Relaxed structures: CoNi3Si8

One point defect at a time was put into CoNi3Si8: Ni vacancy (site 1 of 2); Si-on-Ni antisite (site 1 of 2). The perfect cell has 24 atoms. Its lattice was held, and the atoms relaxed.

A neutral Ni vacancy (site 1 of 2) in CoNi3Si8 (Cmmm), 24-atom cell, relaxed in PBE (VASP):
23
Lattice="3.8238 5.3954 3.8304 -3.8238 -5.3954 3.8304 3.8238 -5.3954 3.8304" pbc="T T T"
Si 1.868 -1.31 1.909
Si -0.153 -4.068 3.762
Ni 1.724 -2.725 3.778
Si -0.074 -1.265 3.779
Si 3.829 1.327 3.85
Si 3.835 4.116 3.859
Ni 1.955 2.709 4.021
Ni 3.882 -0.187 5.649
Ni -0.002 -5.388 5.735
Co 3.893 -5.238 5.697
Si 1.925 -4.025 5.729
Si -1.88 -3.931 5.749
Si 1.863 -1.384 5.713
Co -0.003 -0.004 5.741
Si 1.934 1.285 5.84
Si 1.991 -6.687 5.862
Si -0.031 -9.385 7.604
Si 0.033 -6.908 7.575
Si 3.846 -4.032 7.681
Ni 1.898 -2.695 7.672
Si 3.84 -1.381 7.668
Si 2 -6.855 9.577
Si 1.899 -4.102 9.554

A neutral Si-on-Ni antisite (site 1 of 2) in CoNi3Si8 (Cmmm), 24-atom cell, relaxed in PBE (VASP):
{"group": "C2/m", "cell": {"a": 13.226, "b": 7.661, "c": 7.648, "beta": 125.33}, "sites": [["Co", "4e", 0.25, 0.25, 0], ["Ni", "2a", 0, 0, 0], ["Ni", "2b", 0, 0.5, 0], ["Ni", "2d", 0, 0.5, 0.5], ["Ni", "4f", 0.25, 0.25, 0.5], ["Si", "2c", 0, 0, 0.5], ["Si", "4i", 0.1234, 0.5, 0.3722], ["Si", "4i", 0.1269, 0.5, 0.879], ["Si", "4i", 0.1291, 0, 0.3703], ["Si", "4i", 0.1317, 0, 0.8902], ["Si", "8j", 0.125, 0.2517, 0.121], ["Si", "8j", 0.1302, 0.2587, 0.6329]]}
